Relaxed structures: LiHNb2O6

In LiHNb2O6, every Nb atom was replaced by V or Ta. Each began in the structure of LiHNb2O6, and the atoms and the lattice relaxed within its symmetry.

LiHV2O6 (R3), held on the lattice of LiHNb2O6, relaxed in PBE:
{"group": "R3", "cell": {"a": 4.9, "c": 14.396}, "sites": [["H", "3a", 0, 0, 0.729], ["Li", "3a", 0, 0, 0.2901], ["O", "9b", 0, 0.3544, 0.395], ["O", "9b", 0.0066, 0.6298, 0.2366], ["V", "3a", 0, 0, 0.0116], ["V", "3a", 0, 0, 0.5183]]}
